Relaxed structures: GeSe

One point defect at a time was put into GeSe: Ge vacancy; Se vacancy; H interstitial. The perfect cell has 32 atoms. Its lattice was held, and the atoms relaxed.

A neutral Ge vacancy in GeSe (R3m), 32-atom cell, relaxed in PBEsol (GPAW):
{"group": "R3m", "cell": {"a": 15.666, "c": 9.816}, "sites": [["Ge", "9b", 0.0835, 0.167, 0.6676], ["Ge", "9b", 0.1625, 0.0812, 0.327], ["Ge", "9b", 0.1671, 0.3343, 0.3452], ["Ge", "18c", 0.0879, 0.4179, 0.6627], ["Se", "3a", 0, 0, 0.519], ["Se", "9b", 0.0002, 0.5001, 0.5193], ["Se", "9b", 0.0833, 0.1667, 0.1886], ["Se", "9b", 0.1692, 0.0846, 0.8528], ["Se", "18c", 0.0003, 0.2494, 0.5234]]}
